Relaxed structures: Zr4C2O

In Zr4C2O, one C atom in 10 was replaced by B or N. All runs used one cell of 35 atoms, in which the atoms and the lattice relaxed.

Zr4C2O (P-1), relaxed in r2SCAN:
{"group": "P-1", "cell": {"a": 3.277, "b": 5.685, "c": 6.35, "alpha": 116.14, "beta": 104.94, "gamma": 90.0}, "sites": [["C", "2i", 0.2572, 0.2585, 0.515], ["O", "1a", 0, 0, 0], ["Zr", "2i", 0.1316, 0.8071, 0.2626], ["Zr", "2i", 0.3675, 0.7056, 0.7353]]}

Zr4C2O (P-1), relaxed in PBEsol:
{"group": "P-1", "cell": {"a": 3.248, "b": 5.635, "c": 6.3, "alpha": 116.38, "beta": 104.81, "gamma": 90.05}, "sites": [["C", "2i", 0.2571, 0.2578, 0.5151], ["O", "1a", 0, 0, 0], ["Zr", "2i", 0.132, 0.8057, 0.2613], ["Zr", "2i", 0.3675, 0.707, 0.736]]}

Zr4C2O (P-1), relaxed in HSE06:
{"group": "P-1", "cell": {"a": 3.265, "b": 5.652, "c": 6.321, "alpha": 64.04, "beta": 75.03, "gamma": 89.99}, "sites": [["C", "2i", 0.2569, 0.2577, 0.4858], ["O", "1a", 0, 0, 0], ["Zr", "2i", 0.1322, 0.8083, 0.7359], ["Zr", "2i", 0.3669, 0.7046, 0.2659]]}

B substituting for C in Zr4C2O (P-1), 1 in 10, relaxed in r2SCAN:
35
Lattice="6.1382 4.9328 0.0143 -3.5412 4.9345 -5.082 -2.6004 6.5797 5.0689" pbc="T T T"
B -1.028 4.934 -3.758
C -1.056 8.235 -3.766
Zr -2.708 6.596 -3.57
Zr -0.869 1.646 -1.497
Zr -0.868 8.22 -1.505
Zr -0.872 11.513 -1.502
Zr -0.872 4.934 -1.45
C -2.497 6.585 -1.304
C 3.64 8.216 -1.29
C -2.488 9.864 -1.323
Zr 2.119 3.287 -0.964
Zr 2.116 6.576 -0.962
Zr -4.026 8.225 -0.977
Zr 2.117 9.867 -0.967
O 0.006 3.28 -0.017
O 0.008 6.595 -0.008
O 0.011 9.878 -0.013
O 0.009 13.134 -0.023
Zr 4.023 4.938 0.98
Zr -2.116 6.578 0.975
Zr 4.022 8.224 0.991
Zr -2.097 9.823 0.963
Zr -2.095 13.202 0.963
C 2.487 6.58 1.321
C -3.658 8.213 1.309
C 2.487 9.867 1.32
Zr 0.856 4.935 1.497
Zr 0.859 8.226 1.497
Zr 0.86 11.509 1.503
Zr 0.827 14.784 1.512
Zr 2.678 9.873 3.586
C 1.053 8.229 3.758
C 1.046 11.512 3.766
Zr -0.49 6.579 4.067
O -2.601 6.587 5.059

B substituting for C in Zr4C2O (P-1), 1 in 10, relaxed in PBEsol:
35
Lattice="6.0911 4.8889 0.0047 -3.5051 4.8891 -5.0231 -2.5875 6.5202 5.0206" pbc="T T T"
C -1.039 8.158 -3.728
Zr -2.685 6.538 -3.535
Zr -0.857 1.631 -1.474
Zr -0.855 8.145 -1.482
Zr -0.859 11.408 -1.477
Zr -0.859 4.889 -1.427
C -2.475 6.524 -1.284
C 3.613 8.143 -1.28
C -2.468 9.775 -1.301
Zr 2.1 3.257 -0.963
Zr 2.098 6.517 -0.961
Zr -3.996 8.151 -0.964
Zr 2.099 9.779 -0.965
O 0.005 3.253 -0.013
O 0.008 6.536 -0.005
O 0.013 9.785 -0.013
O 0.011 13.018 -0.022
Zr 3.994 4.893 0.969
Zr -2.097 6.519 0.975
Zr 3.994 8.149 0.98
Zr -2.075 9.735 0.962
Zr -2.073 13.08 0.962
C 2.469 6.52 1.3
C -3.629 8.14 1.298
C 2.469 9.779 1.3
B -3.603 11.408 1.3
Zr 0.845 4.892 1.475
Zr 0.849 8.151 1.474
Zr 0.849 11.404 1.48
Zr 0.816 14.648 1.489
Zr 2.656 9.784 3.549
C 1.038 8.154 3.722
C 1.031 11.408 3.729
Zr -0.497 6.521 4.017
O -2.585 6.525 5.014

B substituting for C in Zr4C2O (P-1), 1 in 10, relaxed in HSE06:
35
Lattice="6.1128 4.9111 0.0263 -3.5375 4.914 -5.0695 -2.5809 6.5522 5.0445" pbc="T T T"
C -1.063 8.201 -3.756
B -1.035 4.913 -3.748
Zr -2.7 6.57 -3.556
Zr -0.875 1.639 -1.499
Zr -0.877 4.913 -1.451
Zr -0.874 8.186 -1.505
Zr -0.877 11.464 -1.503
C -2.487 6.557 -1.3
C 3.625 8.179 -1.275
C -2.478 9.823 -1.319
Zr -4.008 8.191 -0.975
Zr 2.11 9.823 -0.953
Zr 2.112 3.272 -0.95
Zr 2.109 6.548 -0.949
O 0.006 3.268 -0.016
O 0.007 6.566 -0.008
O 0.01 9.835 -0.011
O 0.006 13.079 -0.022
Zr -2.092 9.783 0.95
Zr -2.091 13.146 0.949
Zr 4.003 4.917 0.978
Zr -2.112 6.551 0.961
Zr 4.001 8.189 0.988
C 2.477 6.552 1.318
C -3.645 8.18 1.292
C 2.476 9.826 1.317
Zr 0.861 4.914 1.499
Zr 0.863 8.19 1.498
Zr 0.863 11.459 1.504
Zr 0.83 14.72 1.513
Zr 2.667 9.832 3.572
C 1.058 8.193 3.749
C 1.05 11.462 3.758
Zr -0.477 6.551 4.056
O -2.58 6.562 5.031

N substituting for C in Zr4C2O (P-1), 1 in 10, relaxed in r2SCAN:
35
Lattice="6.1305 4.9044 -0.0048 -3.5201 4.9047 -5.0443 -2.61 6.5383 5.0471" pbc="T T T"
N -1.053 4.906 -3.741
C -1.034 8.166 -3.741
Zr -2.661 6.544 -3.57
Zr -0.847 1.638 -1.481
Zr -0.851 4.905 -1.493
Zr -0.851 8.172 -1.477
Zr -0.85 11.443 -1.478
C -2.483 6.535 -1.314
C 3.651 8.176 -1.318
C -2.487 9.812 -1.299
Zr 2.107 3.27 -0.989
Zr 2.106 6.538 -0.992
Zr -4.019 8.174 -0.982
Zr 2.107 9.808 -0.985
Zr -4.015 11.445 -0.971
O -0.003 3.276 0.009
O -0.006 6.525 0.001
O -0.01 9.8 0.006
O -6.11 11.441 0.011
O -0.006 13.096 0.01
Zr 4.022 4.901 0.978
Zr -2.111 6.54 0.978
Zr 4.017 8.172 0.972
Zr -2.111 9.826 0.983
Zr -2.111 13.063 0.985
C 2.485 6.536 1.301
C -3.644 8.183 1.305
C 2.483 9.808 1.3
Zr 0.855 4.904 1.482
Zr 0.852 8.17 1.481
Zr 0.853 11.444 1.478
Zr 0.86 14.709 1.474
Zr 2.666 9.808 3.561
C 1.035 8.17 3.745
C 1.041 11.443 3.74

N substituting for C in Zr4C2O (P-1), 1 in 10, relaxed in PBEsol:
35
Lattice="6.0896 4.8576 -0.0139 -3.4903 4.8597 -4.9853 -2.6008 6.4768 4.9956" pbc="T T T"
Zr 0.508 9.714 -4.018
N -1.037 4.861 -3.703
C -1.021 8.092 -3.704
Zr -2.638 6.482 -3.535
Zr -0.841 1.622 -1.457
Zr -0.845 4.859 -1.471
Zr -0.845 8.097 -1.454
Zr -0.843 11.337 -1.456
C -2.468 6.474 -1.292
C 3.625 8.099 -1.305
C -2.47 9.72 -1.279
Zr 2.09 3.24 -0.986
Zr 2.089 6.476 -0.989
Zr -3.998 8.097 -0.973
Zr 2.088 9.715 -0.984
Zr -3.993 11.337 -0.96
O -0.003 3.244 0.006
O -0.005 6.464 -0.003
O -0.011 9.71 0.006
O -6.074 11.336 0.017
O -0.008 12.97 0.01
Zr -2.094 6.48 0.975
Zr 3.994 8.096 0.961
Zr -2.097 9.735 0.98
Zr -2.097 12.941 0.98
C 2.468 6.475 1.28
C -3.621 8.105 1.292
C 2.465 9.716 1.278
Zr 0.852 14.572 1.449
Zr 0.847 4.857 1.458
Zr 0.843 8.093 1.457
Zr 0.845 11.337 1.454
Zr 2.642 9.715 3.525
C 1.02 8.094 3.705
C 1.025 11.335 3.701

N substituting for C in Zr4C2O (P-1), 1 in 10, relaxed in HSE06:
35
Lattice="6.0969 4.8885 0.0122 -3.5146 4.8886 -5.0396 -2.5806 6.5157 5.0236" pbc="T T T"
O -3.495 4.889 -5.029
N -1.06 4.889 -3.738
C -1.041 8.141 -3.737
Zr -2.653 6.523 -3.559
Zr -0.849 1.632 -1.488
Zr -0.854 4.889 -1.499
Zr -0.853 8.144 -1.484
Zr -0.852 11.405 -1.484
C -2.47 6.513 -1.314
C 3.631 8.149 -1.301
C -2.472 9.78 -1.299
Zr 2.098 3.263 -0.968
Zr 2.099 6.516 -0.972
Zr -3.992 8.146 -0.982
Zr 2.099 9.774 -0.968
Zr -3.986 11.407 -0.969
O -0.003 3.265 0.01
O -0.004 6.499 -0.001
O -0.011 9.765 0.006
O -0.005 13.053 0.01
Zr 3.997 4.886 0.977
Zr -2.103 6.516 0.957
Zr 3.992 8.145 0.968
Zr -2.102 9.792 0.962
Zr -2.102 13.02 0.963
C 2.472 6.515 1.301
C -3.623 8.154 1.285
C 2.469 9.775 1.298
Zr 0.857 4.887 1.488
Zr 0.856 8.143 1.486
Zr 0.857 11.407 1.481
Zr 0.864 14.66 1.478
Zr 2.66 9.776 3.549
C 1.044 8.144 3.738
C 1.051 11.404 3.733
